Relaxed structures: In4Sb2AsP

In In4Sb2AsP, every In atom was replaced by B, Al or Ga. Each began in the structure of In4Sb2AsP, and the atoms and the lattice relaxed within its symmetry.

Ga4Sb2AsP (P-42m), held on the lattice of In4Sb2AsP, relaxed in PBE (VASP):
{"group": "P-42m", "cell": {"a": 6.348, "c": 6.371}, "sites": [["As", "1c", 0, 0, 0.5], ["Ga", "4n", 0.255, 0.255, 0.2695], ["P", "1b", 0.5, 0.5, 0.5], ["Sb", "2e", 0, 0.5, 0]]}
